Relaxed structures: Si3N4

In Si3N4, one N atom in 16 (site 2 of 2) was replaced by O or Ge. All runs used one cell of 28 atoms, in which the atoms and the lattice relaxed.

O substituting for N (site 2 of 2) in Si3N4 (P63/m), 1 in 16, spin-polarized, relaxed in PBE (GPAW):
28
Lattice="-5.8968 0 0 0 -3.8569 -6.681 0 -3.8505 6.6773" pbc="T T T"
N -3.686 -4.894 -4.468
N -0.737 -4.882 -4.48
Si -5.159 -4.071 -3.97
Si -2.212 -4.071 -3.97
N -5.164 -3.861 -2.232
N -2.207 -3.861 -2.232
O -3.686 -1.376 -1.998
N -0.737 -1.377 -1.999
Si -5.226 -2.273 -1.522
Si -2.145 -2.273 -1.522
Si -5.169 -5.258 -1.176
Si -2.202 -5.258 -1.176
N -3.686 -5.287 -0.22
N -0.737 -5.287 -0.201
N -5.16 -2.416 0.216
N -2.211 -2.416 0.216
Si -0.737 -2.45 1.175
Si -3.686 -2.449 1.166
Si -3.686 -5.473 1.523
Si -0.737 -5.467 1.546
N -5.156 -6.313 2
N -2.215 -6.313 2
N -3.686 -3.857 2.211
N -0.737 -3.852 2.226
Si -3.686 -3.591 3.928
Si -0.737 -3.633 3.959
N -5.157 -2.822 4.472
N -2.214 -2.822 4.472

Ge substituting for N (site 2 of 2) in Si3N4 (P63/m), 1 in 16, spin-polarized, relaxed in PBE (GPAW):
28
Lattice="-5.9257 0 0 0 -3.7389 -6.6197 0 -4.0589 6.8049" pbc="T T T"
N -3.704 -4.931 -4.382
N -0.741 -4.875 -4.448
Si -5.188 -4.06 -3.943
Si -2.219 -4.06 -3.943
N -5.199 -3.809 -2.196
N -2.208 -3.809 -2.196
N -0.741 -1.308 -1.877
Si -5.223 -2.234 -1.415
Si -2.185 -2.234 -1.415
Si -5.202 -5.204 -1.112
Si -2.205 -5.204 -1.112
Ge -3.704 -0.542 -0.838
N -3.704 -5.331 -0.168
N -0.741 -5.37 -0.133
N -5.234 -2.715 0.314
N -2.173 -2.715 0.314
Si -3.704 -2.639 1.191
Si -0.741 -2.673 1.306
Si -3.704 -5.656 1.582
Si -0.741 -5.661 1.615
N -5.174 -6.522 2.067
N -2.233 -6.522 2.067
N -3.704 -4.036 2.247
N -0.741 -4.08 2.356
Si -3.704 -3.581 3.905
Si -0.741 -3.799 4.075
N -5.24 -2.8 4.366
N -2.167 -2.8 4.366
